Relaxed structures: Ga2AlAs3

Films of Ga2AlAs3 with (100) faces were cut to different thicknesses. Each has the bulk's composition, and bare surfaces. Indices refer to the conventional cell of the ordered crystal (Imm2). On the cubic axes of the simpler crystal in which Al and Ga aren't told apart, (100) is of the type {110}. The in-plane lattice was held at the bulk's, and all atoms relaxed.

The (100) surface of Ga2AlAs3 (Imm2), 4.0 Å film, relaxed in r2SCAN:
12
Lattice="12.0317 0 0 0 5.6658 0 0 0 15.0069" pbc="T T F"
As 2.007 4.034 6.277
As 6.016 4.031 6.266
As 10.025 4.034 6.277
Ga 4.014 3.046 7.222
Ga 8.018 3.046 7.222
Al 0 3.055 7.236
Ga 2.002 0.213 7.785
Al 6.016 0.222 7.771
Ga 10.03 0.213 7.785
As 0 1.198 8.741
As 4.009 1.201 8.73
As 8.023 1.201 8.73

The (100) surface of Ga2AlAs3 (Imm2), 6.0 Å film, relaxed in r2SCAN:
18
Lattice="12.0317 0 0 0 5.6658 0 0 0 17.0138" pbc="T T F"
As 2.007 4.27 6.272
As 6.016 4.26 6.283
As 10.025 4.27 6.272
Al 0 3.043 6.868
Ga 4.007 3.044 6.876
Ga 8.025 3.044 6.876
As 0 1.221 8.507
As 4.007 1.21 8.507
As 8.025 1.21 8.507
Ga 2.001 5.411 8.507
Al 6.016 5.415 8.507
Ga 10.031 5.411 8.507
Al 0 3.043 10.146
Ga 4.007 3.044 10.138
Ga 8.025 3.044 10.138
As 2.007 4.27 10.741
As 6.016 4.26 10.731
As 10.025 4.27 10.741

The (100) surface of Ga2AlAs3 (Imm2), 8.0 Å film, relaxed in r2SCAN:
24
Lattice="12.0317 0 0 0 5.6658 0 0 0 19.0207" pbc="T T F"
As 2.009 4.278 6.261
As 6.016 4.252 6.255
As 10.023 4.278 6.261
Al 0 3.114 6.974
Ga 4.006 3.099 6.971
Ga 8.026 3.099 6.971
Ga 2.003 5.518 8.394
Al 6.016 5.505 8.374
Ga 10.029 5.518 8.394
As 0 1.287 8.562
As 4.014 1.273 8.555
As 8.018 1.273 8.555
As 2.002 4.106 10.466
As 6.016 4.12 10.459
As 10.03 4.106 10.466
Al 0 2.672 10.647
Ga 4.013 2.685 10.627
Ga 8.019 2.685 10.627
Ga 2.01 0.267 12.05
Al 6.016 0.281 12.047
Ga 10.021 0.267 12.05
As 0 1.419 12.766
As 4.007 1.445 12.76
As 8.025 1.445 12.76

The (100) surface of Ga2AlAs3 (Imm2), 10.0 Å film, relaxed in r2SCAN:
30
Lattice="12.0317 0 0 0 5.6658 0 0 0 21.0276" pbc="T T F"
As 2.011 4.318 6.278
As 6.016 4.298 6.284
As 10.021 4.318 6.278
Al 0 3.141 6.946
Ga 4.005 3.13 6.953
Ga 8.026 3.13 6.953
Ga 2.005 5.529 8.437
Al 6.016 5.523 8.428
Ga 10.026 5.529 8.437
As 0 1.292 8.503
As 4.012 1.285 8.515
As 8.02 1.285 8.515
Al 0 2.715 10.514
Ga 4.012 2.732 10.514
Ga 8.02 2.732 10.514
As 2 4.164 10.514
As 6.016 4.175 10.514
As 10.031 4.164 10.514
As 0 1.292 12.525
As 4.012 1.285 12.513
As 8.02 1.285 12.513
Ga 2.005 5.529 12.591
Al 6.016 5.523 12.6
Ga 10.026 5.529 12.591
Al 0 3.141 14.082
Ga 4.005 3.13 14.075
Ga 8.026 3.13 14.075
As 2.011 4.318 14.75
As 6.016 4.298 14.744
As 10.021 4.318 14.75
